Relaxed structures: Rb2BiSbO4

A uniaxial stress strained Rb2BiSbO4 along [100]. Positive strain is tensile. Indices refer to the conventional cell of the ordered crystal (C2). The atoms and the rest of the lattice relaxed, so that the only stress is the imposed one.

Rb2BiSbO4 (C2), relaxed in optPBE-vdW (VASP):
{"group": "C2", "cell": {"a": 8.132, "b": 8.606, "c": 5.931, "beta": 123.65}, "sites": [["Bi", "2b", 0, 0.5971, 0.5], ["O", "4c", 0.1788, 0.5537, 0.9711], ["O", "4c", 0.1806, 0.4398, 0.4533], ["Rb", "2a", 0, 0.8689, 0], ["Rb", "2b", 0, 0.1398, 0.5], ["Sb", "2a", 0, 0.4072, 0]]}

Rb2BiSbO4 (C2), relaxed in r2SCAN+SOC (our DFT code):
{"group": "C2", "cell": {"a": 8.067, "b": 8.716, "c": 5.794, "beta": 123.74}, "sites": [["Bi", "2b", 0, 0.5968, 0.5], ["O", "4c", 0.1777, 0.4436, 0.4531], ["O", "4c", 0.1783, 0.5491, 0.9727], ["Rb", "2a", 0, 0.8672, 0], ["Rb", "2b", 0, 0.1423, 0.5], ["Sb", "2a", 0, 0.4082, 0]]}

Rb2BiSbO4 (C2), relaxed in vdW-DF-cx (SIESTA) (doubtful: it relaxed to a cell whose proportions differ from the given one's by over 8%):
{"group": "C2", "cell": {"a": 8.023, "b": 8.125, "c": 5.962, "beta": 123.86}, "sites": [["Bi", "2b", 0, 0.604, 0.5], ["O", "4c", 0.183, 0.5587, 0.9704], ["O", "4c", 0.1868, 0.4347, 0.4542], ["Rb", "2a", 0, 0.8715, 0], ["Rb", "2b", 0, 0.1369, 0.5], ["Sb", "2a", 0, 0.4007, 0]]}

Rb2BiSbO4 (C2), -3% uniaxial strain along [100], relaxed in r2SCAN (our DFT code):
{"group": "C2", "cell": {"a": 7.831, "b": 8.883, "c": 5.769, "beta": 123.0}, "sites": [["Bi", "2b", 0, 0.5951, 0.5], ["O", "4c", 0.1811, 0.5497, 0.9698], ["O", "4c", 0.1812, 0.4435, 0.4512], ["Rb", "2a", 0, 0.8641, 0], ["Rb", "2b", 0, 0.1446, 0.5], ["Sb", "2a", 0, 0.4098, 0]]}

Rb2BiSbO4 (C2), -3% uniaxial strain along [100], relaxed in PBEsol (our DFT code):
{"group": "C2", "cell": {"a": 7.784, "b": 8.769, "c": 5.783, "beta": 123.21}, "sites": [["Bi", "2b", 0, 0.5955, 0.5], ["O", "4c", 0.1838, 0.5515, 0.9707], ["O", "4c", 0.1844, 0.4418, 0.4527], ["Rb", "2a", 0, 0.8642, 0], ["Rb", "2b", 0, 0.1445, 0.5], ["Sb", "2a", 0, 0.4091, 0]]}

Rb2BiSbO4 (C2), -3% uniaxial strain along [100], relaxed in optPBE-vdW (VASP):
{"group": "C2", "cell": {"a": 7.887, "b": 8.767, "c": 5.908, "beta": 122.83}, "sites": [["Bi", "2b", 0, 0.5957, 0.5], ["O", "4c", 0.1818, 0.5545, 0.9691], ["O", "4c", 0.1835, 0.4394, 0.4513], ["Rb", "2a", 0, 0.8652, 0], ["Rb", "2b", 0, 0.1425, 0.5], ["Sb", "2a", 0, 0.409, 0]]}

Rb2BiSbO4 (C2), -3% uniaxial strain along [100], relaxed in r2SCAN+SOC (our DFT code):
{"group": "C2", "cell": {"a": 7.825, "b": 8.89, "c": 5.77, "beta": 122.95}, "sites": [["Bi", "2b", 0, 0.5953, 0.5], ["O", "4c", 0.1807, 0.4436, 0.4512], ["O", "4c", 0.1815, 0.5496, 0.9707], ["Rb", "2a", 0, 0.8637, 0], ["Rb", "2b", 0, 0.1448, 0.5], ["Sb", "2a", 0, 0.41, 0]]}

Rb2BiSbO4 (C2), -3% uniaxial strain along [100], relaxed in vdW-DF-cx (SIESTA) (doubtful: it relaxed to a cell whose proportions differ from the given one's by over 8%):
{"group": "C2", "cell": {"a": 7.783, "b": 8.263, "c": 5.938, "beta": 123.04}, "sites": [["Bi", "2b", 0, 0.6028, 0.5], ["O", "4c", 0.1857, 0.56, 0.9686], ["O", "4c", 0.1895, 0.4337, 0.4525], ["Rb", "2a", 0, 0.8676, 0], ["Rb", "2b", 0, 0.14, 0.5], ["Sb", "2a", 0, 0.4022, 0]]}

Rb2BiSbO4 (C2), -1.5% uniaxial strain along [100], relaxed in r2SCAN (our DFT code):
{"group": "C2", "cell": {"a": 7.952, "b": 8.792, "c": 5.781, "beta": 123.39}, "sites": [["Bi", "2b", 0, 0.5958, 0.5], ["O", "4c", 0.1795, 0.5494, 0.9708], ["O", "4c", 0.1797, 0.4436, 0.4522], ["Rb", "2a", 0, 0.866, 0], ["Rb", "2b", 0, 0.1433, 0.5], ["Sb", "2a", 0, 0.4089, 0]]}

Rb2BiSbO4 (C2), -1.5% uniaxial strain along [100], relaxed in PBEsol (our DFT code):
{"group": "C2", "cell": {"a": 7.904, "b": 8.688, "c": 5.795, "beta": 123.61}, "sites": [["Bi", "2b", 0, 0.5962, 0.5], ["O", "4c", 0.1823, 0.5511, 0.9716], ["O", "4c", 0.183, 0.442, 0.4536], ["Rb", "2a", 0, 0.8659, 0], ["Rb", "2b", 0, 0.1434, 0.5], ["Sb", "2a", 0, 0.4082, 0]]}

Rb2BiSbO4 (C2), -1.5% uniaxial strain along [100], relaxed in optPBE-vdW (VASP):
{"group": "C2", "cell": {"a": 8.008, "b": 8.683, "c": 5.919, "beta": 123.23}, "sites": [["Bi", "2b", 0, 0.5965, 0.5], ["O", "4c", 0.1803, 0.5541, 0.97], ["O", "4c", 0.182, 0.4396, 0.4522], ["Rb", "2a", 0, 0.8671, 0], ["Rb", "2b", 0, 0.141, 0.5], ["Sb", "2a", 0, 0.4081, 0]]}

Rb2BiSbO4 (C2), -1.5% uniaxial strain along [100], relaxed in r2SCAN+SOC (our DFT code):
{"group": "C2", "cell": {"a": 7.946, "b": 8.799, "c": 5.782, "beta": 123.34}, "sites": [["Bi", "2b", 0, 0.5961, 0.5], ["O", "4c", 0.1792, 0.4436, 0.4521], ["O", "4c", 0.1799, 0.5494, 0.9717], ["Rb", "2a", 0, 0.8655, 0], ["Rb", "2b", 0, 0.1435, 0.5], ["Sb", "2a", 0, 0.409, 0]]}

Rb2BiSbO4 (C2), -1.5% uniaxial strain along [100], relaxed in vdW-DF-cx (SIESTA) (doubtful: it relaxed to a cell whose proportions differ from the given one's by over 8%):
{"group": "C2", "cell": {"a": 7.903, "b": 8.192, "c": 5.951, "beta": 123.44}, "sites": [["Bi", "2b", 0, 0.6034, 0.5], ["O", "4c", 0.1844, 0.5593, 0.9694], ["O", "4c", 0.1881, 0.4342, 0.4533], ["Rb", "2a", 0, 0.8698, 0], ["Rb", "2b", 0, 0.1383, 0.5], ["Sb", "2a", 0, 0.4014, 0]]}

Rb2BiSbO4 (C2), +1.5% uniaxial strain along [100], relaxed in r2SCAN (our DFT code):
{"group": "C2", "cell": {"a": 8.194, "b": 8.637, "c": 5.804, "beta": 124.21}, "sites": [["Bi", "2b", 0, 0.5971, 0.5], ["O", "4c", 0.1765, 0.549, 0.973], ["O", "4c", 0.1767, 0.4437, 0.4542], ["Rb", "2a", 0, 0.8691, 0], ["Rb", "2b", 0, 0.1411, 0.5], ["Sb", "2a", 0, 0.4074, 0]]}

Rb2BiSbO4 (C2), +1.5% uniaxial strain along [100], relaxed in PBEsol (our DFT code):
{"group": "C2", "cell": {"a": 8.145, "b": 8.554, "c": 5.815, "beta": 124.45}, "sites": [["Bi", "2b", 0, 0.5973, 0.5], ["O", "4c", 0.1794, 0.5503, 0.9739], ["O", "4c", 0.18, 0.4424, 0.4558], ["Rb", "2a", 0, 0.8686, 0], ["Rb", "2b", 0, 0.1418, 0.5], ["Sb", "2a", 0, 0.4069, 0]]}

Rb2BiSbO4 (C2), +1.5% uniaxial strain along [100], relaxed in optPBE-vdW (VASP):
{"group": "C2", "cell": {"a": 8.252, "b": 8.541, "c": 5.941, "beta": 124.06}, "sites": [["Bi", "2b", 0, 0.5977, 0.5], ["O", "4c", 0.1774, 0.5534, 0.9722], ["O", "4c", 0.1792, 0.44, 0.4543], ["Rb", "2a", 0, 0.8702, 0], ["Rb", "2b", 0, 0.1387, 0.5], ["Sb", "2a", 0, 0.4066, 0]]}

Rb2BiSbO4 (C2), +1.5% uniaxial strain along [100], relaxed in r2SCAN+SOC (our DFT code):
{"group": "C2", "cell": {"a": 8.188, "b": 8.642, "c": 5.805, "beta": 124.15}, "sites": [["Bi", "2b", 0, 0.5974, 0.5], ["O", "4c", 0.1762, 0.4437, 0.4542], ["O", "4c", 0.1768, 0.5489, 0.9739], ["Rb", "2a", 0, 0.8687, 0], ["Rb", "2b", 0, 0.1413, 0.5], ["Sb", "2a", 0, 0.4075, 0]]}

Rb2BiSbO4 (C2), +1.5% uniaxial strain along [100], relaxed in vdW-DF-cx (SIESTA) (doubtful: it relaxed to a cell whose proportions differ from the given one's by over 8%):
{"group": "C2", "cell": {"a": 8.143, "b": 8.064, "c": 5.974, "beta": 124.28}, "sites": [["Bi", "2b", 0, 0.6045, 0.5], ["O", "4c", 0.1818, 0.558, 0.9713], ["O", "4c", 0.1854, 0.4353, 0.455], ["Rb", "2a", 0, 0.8731, 0], ["Rb", "2b", 0, 0.1357, 0.5], ["Sb", "2a", 0, 0.4, 0]]}

Rb2BiSbO4 (C2), +3% uniaxial strain along [100], relaxed in r2SCAN (our DFT code):
{"group": "C2", "cell": {"a": 8.315, "b": 8.576, "c": 5.814, "beta": 124.63}, "sites": [["Bi", "2b", 0, 0.5975, 0.5], ["O", "4c", 0.175, 0.5487, 0.9743], ["O", "4c", 0.1752, 0.4438, 0.4555], ["Rb", "2a", 0, 0.8702, 0], ["Rb", "2b", 0, 0.1404, 0.5], ["Sb", "2a", 0, 0.4069, 0]]}

Rb2BiSbO4 (C2), +3% uniaxial strain along [100], relaxed in PBEsol (our DFT code):
{"group": "C2", "cell": {"a": 8.265, "b": 8.504, "c": 5.824, "beta": 124.88}, "sites": [["Bi", "2b", 0, 0.5977, 0.5], ["O", "4c", 0.178, 0.55, 0.9753], ["O", "4c", 0.1786, 0.4426, 0.457], ["Rb", "2a", 0, 0.8695, 0], ["Rb", "2b", 0, 0.1413, 0.5], ["Sb", "2a", 0, 0.4064, 0]]}

Rb2BiSbO4 (C2), +3% uniaxial strain along [100], relaxed in optPBE-vdW (VASP):
{"group": "C2", "cell": {"a": 8.374, "b": 8.484, "c": 5.951, "beta": 124.5}, "sites": [["Bi", "2b", 0, 0.5981, 0.5], ["O", "4c", 0.176, 0.553, 0.9735], ["O", "4c", 0.1778, 0.4403, 0.4555], ["Rb", "2a", 0, 0.8714, 0], ["Rb", "2b", 0, 0.1378, 0.5], ["Sb", "2a", 0, 0.406, 0]]}

Rb2BiSbO4 (C2), +3% uniaxial strain along [100], relaxed in r2SCAN+SOC (our DFT code):
{"group": "C2", "cell": {"a": 8.309, "b": 8.579, "c": 5.815, "beta": 124.58}, "sites": [["Bi", "2b", 0, 0.5978, 0.5], ["O", "4c", 0.1748, 0.4437, 0.4554], ["O", "4c", 0.1754, 0.5487, 0.9752], ["Rb", "2a", 0, 0.8698, 0], ["Rb", "2b", 0, 0.1406, 0.5], ["Sb", "2a", 0, 0.4069, 0]]}

Rb2BiSbO4 (C2), +3% uniaxial strain along [100], relaxed in vdW-DF-cx (SIESTA) (doubtful: it relaxed to a cell whose proportions differ from the given one's by over 8%):
{"group": "C2", "cell": {"a": 8.264, "b": 8.021, "c": 5.983, "beta": 124.7}, "sites": [["Bi", "2b", 0, 0.6048, 0.5], ["O", "4c", 0.1806, 0.5573, 0.9725], ["O", "4c", 0.1841, 0.436, 0.4561], ["Rb", "2a", 0, 0.8742, 0], ["Rb", "2b", 0, 0.1346, 0.5], ["Sb", "2a", 0, 0.3997, 0]]}

Rb2BiSbO4 (C2), +3% uniaxial strain along [100], other dimensions held, relaxed in r2SCAN (our DFT code):
{"group": "C2", "cell": {"a": 8.315, "b": 8.71, "c": 5.848, "beta": 124.59}, "sites": [["Bi", "2b", 0, 0.5949, 0.5], ["O", "4c", 0.1747, 0.549, 0.974], ["O", "4c", 0.1751, 0.4437, 0.455], ["Rb", "2a", 0, 0.8689, 0], ["Rb", "2b", 0, 0.1415, 0.5], ["Sb", "2a", 0, 0.4092, 0]]}

Rb2BiSbO4 (C2), +3% uniaxial strain along [100], other dimensions held, relaxed in PBEsol (our DFT code):
{"group": "C2", "cell": {"a": 8.265, "b": 8.616, "c": 5.86, "beta": 124.82}, "sites": [["Bi", "2b", 0, 0.5952, 0.5], ["O", "4c", 0.1776, 0.5505, 0.9748], ["O", "4c", 0.1783, 0.4424, 0.4565], ["Rb", "2a", 0, 0.8686, 0], ["Rb", "2b", 0, 0.1419, 0.5], ["Sb", "2a", 0, 0.4086, 0]]}

Rb2BiSbO4 (C2), +3% uniaxial strain along [100], other dimensions held, relaxed in optPBE-vdW (VASP):
{"group": "C2", "cell": {"a": 8.374, "b": 8.606, "c": 5.986, "beta": 124.43}, "sites": [["Bi", "2b", 0, 0.5956, 0.5], ["O", "4c", 0.1757, 0.5535, 0.973], ["O", "4c", 0.1776, 0.4401, 0.4551], ["Rb", "2a", 0, 0.8701, 0], ["Rb", "2b", 0, 0.1387, 0.5], ["Sb", "2a", 0, 0.4084, 0]]}

Rb2BiSbO4 (C2), +3% uniaxial strain along [100], other dimensions held, relaxed in r2SCAN+SOC (our DFT code):
{"group": "C2", "cell": {"a": 8.309, "b": 8.716, "c": 5.849, "beta": 124.54}, "sites": [["Bi", "2b", 0, 0.5952, 0.5], ["O", "4c", 0.1746, 0.4437, 0.455], ["O", "4c", 0.1751, 0.549, 0.9749], ["Rb", "2a", 0, 0.8684, 0], ["Rb", "2b", 0, 0.1417, 0.5], ["Sb", "2a", 0, 0.4093, 0]]}

Rb2BiSbO4 (C2), +3% uniaxial strain along [100], other dimensions held, relaxed in vdW-DF-cx (SIESTA) (doubtful: it relaxed to a cell whose proportions differ from the given one's by over 8%):
{"group": "C2", "cell": {"a": 8.264, "b": 8.124, "c": 6.017, "beta": 124.63}, "sites": [["Bi", "2b", 0, 0.6023, 0.5], ["O", "4c", 0.1802, 0.5578, 0.9719], ["O", "4c", 0.1839, 0.4358, 0.4556], ["Rb", "2a", 0, 0.873, 0], ["Rb", "2b", 0, 0.1355, 0.5], ["Sb", "2a", 0, 0.4019, 0]]}
